Relaxed structures: Pb3SSeTe

In Pb3SSeTe, every Pb atom was replaced by Ge or Sn. Each began in the structure of Pb3SSeTe, and the atoms and the lattice relaxed within its symmetry.

Ge3SSeTe (P3m1), relaxed in LDA (Quantum ESPRESSO):
{"group": "P3m1", "cell": {"a": 3.928, "c": 9.767}, "sites": [["Ge", "1a", 0, 0, 0.3592], ["Ge", "1b", "1/3", "2/3", 0.9876], ["Ge", "1c", "2/3", "1/3", 0.6869], ["S", "1a", 0, 0, 0.8127], ["Se", "1b", "1/3", "2/3", 0.5005], ["Te", "1c", "2/3", "1/3", 0.1531]]}

Sn3SSeTe (P3m1), relaxed in LDA (Quantum ESPRESSO):
{"group": "P3m1", "cell": {"a": 4.198, "c": 10.232}, "sites": [["S", "1a", 0, 0, 0.8252], ["Se", "1b", "1/3", "2/3", 0.5124], ["Sn", "1a", 0, 0, 0.3484], ["Sn", "1b", "1/3", "2/3", 0.9762], ["Sn", "1c", "2/3", "1/3", 0.6767], ["Te", "1c", "2/3", "1/3", 0.1612]]}

Sn3SSeTe (P3m1), held on the lattice of Pb3SSeTe, relaxed in LDA (Quantum ESPRESSO):
{"group": "P3m1", "cell": {"a": 4.302, "c": 10.531}, "sites": [["S", "1a", 0, 0, 0.8136], ["Se", "1b", "1/3", "2/3", 0.5012], ["Sn", "1a", 0, 0, 0.358], ["Sn", "1b", "1/3", "2/3", 0.9871], ["Sn", "1c", "2/3", "1/3", 0.6856], ["Te", "1c", "2/3", "1/3", 0.1544]]}
